Relaxed structures: VAl3

Biaxial strain was applied to VAl3 in the (001) plane. Positive strain is tensile. The atoms and the rest of the lattice relaxed, so that the only stress is the imposed one.

VAl3 (I4/mmm), +1.2% biaxial strain in the (001) plane, relaxed in r2SCAN (VASP):
{"group": "I4/mmm", "cell": {"a": 3.787, "c": 8.199}, "sites": [["Al", "2b", 0, 0, 0.5], ["Al", "4d", 0, 0.5, 0.25], ["V", "2a", 0, 0, 0]]}

VAl3 (I4/mmm), +1.2% biaxial strain in the (001) plane, relaxed in PBEsol (VASP):
{"group": "I4/mmm", "cell": {"a": 3.784, "c": 8.213}, "sites": [["Al", "2b", 0, 0, 0.5], ["Al", "4d", 0, 0.5, 0.25], ["V", "2a", 0, 0, 0]]}

VAl3 (I4/mmm), +1.2% biaxial strain in the (001) plane, relaxed in LDA (GPAW):
{"group": "I4/mmm", "cell": {"a": 3.752, "c": 8.151}, "sites": [["Al", "2b", 0, 0, 0.5], ["Al", "4d", 0, 0.5, 0.25], ["V", "2a", 0, 0, 0]]}

VAl3 (I4/mmm), +1.2% biaxial strain in the (001) plane, relaxed in r2SCAN+rVV10 (VASP):
{"group": "I4/mmm", "cell": {"a": 3.782, "c": 8.189}, "sites": [["Al", "2b", 0, 0, 0.5], ["Al", "4d", 0, 0.5, 0.25], ["V", "2a", 0, 0, 0]]}

VAl3 (I4/mmm), +2.4% biaxial strain in the (001) plane, relaxed in r2SCAN (VASP):
{"group": "I4/mmm", "cell": {"a": 3.832, "c": 8.161}, "sites": [["Al", "2b", 0, 0, 0.5], ["Al", "4d", 0, 0.5, 0.25], ["V", "2a", 0, 0, 0]]}

VAl3 (I4/mmm), +2.4% biaxial strain in the (001) plane, relaxed in PBEsol (VASP):
{"group": "I4/mmm", "cell": {"a": 3.829, "c": 8.176}, "sites": [["Al", "2b", 0, 0, 0.5], ["Al", "4d", 0, 0.5, 0.25], ["V", "2a", 0, 0, 0]]}

VAl3 (I4/mmm), +2.4% biaxial strain in the (001) plane, relaxed in LDA (GPAW):
{"group": "I4/mmm", "cell": {"a": 3.796, "c": 8.114}, "sites": [["Al", "2b", 0, 0, 0.5], ["Al", "4d", 0, 0.5, 0.25], ["V", "2a", 0, 0, 0]]}

VAl3 (I4/mmm), +2.4% biaxial strain in the (001) plane, relaxed in r2SCAN+rVV10 (VASP):
{"group": "I4/mmm", "cell": {"a": 3.826, "c": 8.151}, "sites": [["Al", "2b", 0, 0, 0.5], ["Al", "4d", 0, 0.5, 0.25], ["V", "2a", 0, 0, 0]]}

VAl3 (I4/mmm), +3.6% biaxial strain in the (001) plane, relaxed in r2SCAN (VASP):
{"group": "I4/mmm", "cell": {"a": 3.877, "c": 8.121}, "sites": [["Al", "2b", 0, 0, 0.5], ["Al", "4d", 0, 0.5, 0.25], ["V", "2a", 0, 0, 0]]}

VAl3 (I4/mmm), +3.6% biaxial strain in the (001) plane, relaxed in PBEsol (VASP):
{"group": "I4/mmm", "cell": {"a": 3.874, "c": 8.137}, "sites": [["Al", "2b", 0, 0, 0.5], ["Al", "4d", 0, 0.5, 0.25], ["V", "2a", 0, 0, 0]]}

VAl3 (I4/mmm), +3.6% biaxial strain in the (001) plane, relaxed in LDA (GPAW):
{"group": "I4/mmm", "cell": {"a": 3.841, "c": 8.075}, "sites": [["Al", "2b", 0, 0, 0.5], ["Al", "4d", 0, 0.5, 0.25], ["V", "2a", 0, 0, 0]]}

VAl3 (I4/mmm), +3.6% biaxial strain in the (001) plane, relaxed in r2SCAN+rVV10 (VASP):
{"group": "I4/mmm", "cell": {"a": 3.871, "c": 8.111}, "sites": [["Al", "2b", 0, 0, 0.5], ["Al", "4d", 0, 0.5, 0.25], ["V", "2a", 0, 0, 0]]}

VAl3 (I4/mmm), +3.6% biaxial strain in the (001) plane, other dimensions held, relaxed in r2SCAN (VASP):
{"group": "I4/mmm", "cell": {"a": 3.877, "c": 8.236}, "sites": [["Al", "2b", 0, 0, 0.5], ["Al", "4d", 0, 0.5, 0.25], ["V", "2a", 0, 0, 0]]}

VAl3 (I4/mmm), +3.6% biaxial strain in the (001) plane, other dimensions held, relaxed in PBEsol (VASP):
{"group": "I4/mmm", "cell": {"a": 3.874, "c": 8.249}, "sites": [["Al", "2b", 0, 0, 0.5], ["Al", "4d", 0, 0.5, 0.25], ["V", "2a", 0, 0, 0]]}

VAl3 (I4/mmm), +3.6% biaxial strain in the (001) plane, other dimensions held, relaxed in LDA (GPAW):
{"group": "I4/mmm", "cell": {"a": 3.841, "c": 8.187}, "sites": [["Al", "2b", 0, 0, 0.5], ["Al", "4d", 0, 0.5, 0.25], ["V", "2a", 0, 0, 0]]}

VAl3 (I4/mmm), +3.6% biaxial strain in the (001) plane, other dimensions held, relaxed in r2SCAN+rVV10 (VASP):
{"group": "I4/mmm", "cell": {"a": 3.871, "c": 8.225}, "sites": [["Al", "2b", 0, 0, 0.5], ["Al", "4d", 0, 0.5, 0.25], ["V", "2a", 0, 0, 0]]}
